Relaxed structures: Sr2N2Cl

Films of Sr2N2Cl with (010) faces were cut to different thicknesses. Each has the bulk's composition, and bare surfaces. Indices refer to the conventional cell of the ordered crystal (C2/c). The in-plane lattice was held at the bulk's, and all atoms relaxed.

The (010) surface of Sr2N2Cl (C2/c), 4.1 Å film, relaxed in r2SCAN:
20
Lattice="6.7793 -0.0203 0 -3.0868 14.3166 0 0 0 15.97" pbc="T T F"
N 5.776 4.084 6.674
N 1.306 10.202 6.674
Sr 4.291 2.092 6.944
Sr 2.791 12.194 6.944
Cl 1.695 -0.005 7.013
Cl 3.541 7.143 7.002
Sr 1.23 5.052 7.196
Sr -0.927 9.255 7.196
N -0.476 3.342 7.622
N 0.779 10.964 7.622
N 2.914 3.332 8.348
N 4.169 10.954 8.348
Sr 4.619 5.042 8.774
Sr 2.463 9.244 8.774
Cl 5.085 -0.015 8.957
Sr 0.901 2.103 9.026
Cl 0.151 7.153 8.968
Sr -0.598 12.204 9.026
N 2.386 4.094 9.296
N -2.083 10.212 9.296

The (010) surface of Sr2N2Cl (C2/c), 4.1 Å film, relaxed in PBEsol:
20
Lattice="6.6932 -0.0009 0 -3.0072 14.1289 0 0 0 15.97" pbc="T T F"
N 5.696 4.058 6.686
N 1.336 10.069 6.686
Cl 1.673 0 7.025
Sr 4.226 2.057 6.954
Cl 3.516 7.064 7.002
Sr 2.807 12.071 6.954
Sr 1.229 4.999 7.208
Sr -0.889 9.129 7.208
N -0.464 3.285 7.61
N 0.803 10.843 7.61
N 2.883 3.285 8.36
N 4.15 10.843 8.36
Sr 4.575 4.999 8.762
Sr 2.457 9.129 8.762
Cl 5.02 -0.001 8.945
Sr 0.879 2.057 9.016
Cl 0.17 7.064 8.968
Sr -0.54 12.071 9.016
N 2.35 4.059 9.284
N -2.01 10.07 9.284

The (010) surface of Sr2N2Cl (C2/c), 6.1 Å film, relaxed in r2SCAN:
30
Lattice="6.7793 -0.0203 0 -3.0868 14.3166 0 0 0 18.0054" pbc="T T F"
N 5.743 4.113 6.677
N 1.34 10.173 6.677
Cl 1.695 -0.005 6.86
Sr 4.146 2.138 6.879
Cl 3.541 7.143 6.944
Sr 2.936 12.148 6.879
Sr 1.294 4.952 7.354
Sr -0.991 9.355 7.354
N -0.51 3.291 7.491
N 0.813 11.016 7.491
N 2.898 3.182 8.489
N 4.184 11.105 8.489
Cl 5.085 -0.015 8.878
Sr 4.553 5.123 8.896
Sr 2.529 9.163 8.896
Sr 0.683 2.015 9.109
Cl 0.151 7.153 9.127
Sr -0.38 12.292 9.109
N 2.338 3.956 9.516
N -2.035 10.35 9.516
N 5.746 3.847 10.514
N 1.336 10.439 10.514
Sr 3.942 2.186 10.651
Sr 3.14 12.1 10.651
Cl 1.695 -0.005 11.062
Sr 1.09 5 11.126
Cl 3.541 7.143 11.145
Sr -0.787 9.306 11.126
N -0.507 3.025 11.328
N 0.81 11.282 11.328

The (010) surface of Sr2N2Cl (C2/c), 6.1 Å film, relaxed in PBEsol:
30
Lattice="6.6932 -0.0009 0 -3.0072 14.1289 0 0 0 18.0054" pbc="T T F"
N 5.66 4.073 6.694
N 1.372 10.054 6.694
Cl 1.673 0 6.892
Sr 4.086 2.092 6.904
Cl 3.516 7.064 6.942
Sr 2.946 12.036 6.904
Sr 1.294 4.903 7.374
Sr -0.954 9.225 7.374
N -0.506 3.248 7.516
N 0.845 10.88 7.516
N 2.863 3.143 8.497
N 4.17 10.984 8.497
Cl 5.02 -0.001 8.881
Sr 4.527 5.079 8.883
Sr 2.506 9.049 8.883
Sr 0.663 1.985 9.122
Cl 0.17 7.064 9.124
Sr -0.323 12.144 9.122
N 2.327 3.92 9.508
N -1.987 10.208 9.508
N 5.696 3.816 10.489
N 1.337 10.312 10.489
Sr 3.896 2.16 10.632
Sr 3.137 11.967 10.632
Cl 1.673 0 11.064
Sr 1.103 4.972 11.101
Cl 3.516 7.064 11.113
Sr -0.764 9.156 11.101
N -0.471 2.99 11.312
N 0.81 11.138 11.312

The (010) surface of Sr2N2Cl (C2/c), 8.1 Å film, relaxed in r2SCAN:
40
Lattice="6.7793 -0.0203 0 -3.0868 14.3166 0 0 0 20.0408" pbc="T T F"
N 5.782 3.986 6.569
N 1.3 10.3 6.569
Sr 4.084 2.044 6.931
Cl 3.541 7.143 6.904
Sr 2.998 12.242 6.931
Cl 1.695 -0.005 6.958
Sr 1.331 4.931 7.302
Sr -1.028 9.376 7.302
N -0.517 3.254 7.449
N 0.82 11.053 7.449
N 2.898 3.206 8.473
N 4.184 11.08 8.473
Cl 5.085 -0.015 8.904
Sr 4.578 5.099 8.873
Cl 0.151 7.153 8.929
Sr 2.505 9.187 8.873
Sr 0.624 2.175 9.273
Sr -0.321 12.131 9.273
N 2.337 4.028 9.453
N -2.034 10.279 9.453
N 5.727 4.018 10.588
N 1.356 10.269 10.588
Sr 4.014 2.165 10.767
Sr 3.068 12.121 10.767
Cl 1.695 -0.005 11.136
Cl 3.541 7.143 11.111
Sr 1.188 5.109 11.167
Sr -0.885 9.197 11.167
N -0.491 3.216 11.568
N 0.794 11.09 11.568
N 2.872 3.244 12.592
N 4.21 11.043 12.592
Sr 4.72 4.921 12.739
Sr 2.362 9.365 12.739
Cl 5.085 -0.015 13.082
Sr 0.695 2.054 13.11
Cl 0.151 7.153 13.137
Sr -0.392 12.253 13.11
N 2.393 3.996 13.472
N -2.09 10.31 13.472

The (010) surface of Sr2N2Cl (C2/c), 8.1 Å film, relaxed in PBEsol:
40
Lattice="6.6932 -0.0009 0 -3.0072 14.1289 0 0 0 20.0408" pbc="T T F"
N 5.707 3.975 6.622
N 1.325 10.152 6.622
Cl 3.516 7.064 6.918
Cl 1.673 0 7.018
Sr 4.05 2.025 6.961
Sr 2.983 12.102 6.961
Sr 1.319 4.89 7.337
Sr -0.98 9.238 7.337
N -0.496 3.213 7.492
N 0.835 10.916 7.492
N 2.871 3.168 8.504
N 4.161 10.96 8.504
Cl 5.02 -0.001 8.894
Sr 4.545 5.057 8.871
Sr 2.487 9.071 8.871
Cl 0.17 7.064 8.965
Sr 0.623 2.12 9.273
Sr -0.284 12.008 9.273
N 2.325 3.974 9.467
N -1.986 10.155 9.467
N 5.672 3.973 10.574
N 1.361 10.154 10.574
Sr 3.97 2.12 10.768
Sr 3.063 12.008 10.768
Cl 1.673 0 11.147
Cl 3.516 7.064 11.075
Sr 1.199 5.057 11.17
Sr -0.859 9.071 11.17
N -0.475 3.168 11.537
N 0.815 10.96 11.537
N 2.851 3.212 12.549
N 4.182 10.915 12.549
Sr 4.666 4.89 12.703
Sr 2.367 9.238 12.703
Cl 5.02 -0.001 13.023
Sr 0.703 2.026 13.08
Cl 0.17 7.064 13.123
Sr -0.364 12.103 13.08
N 2.361 3.976 13.419
N -2.021 10.153 13.419
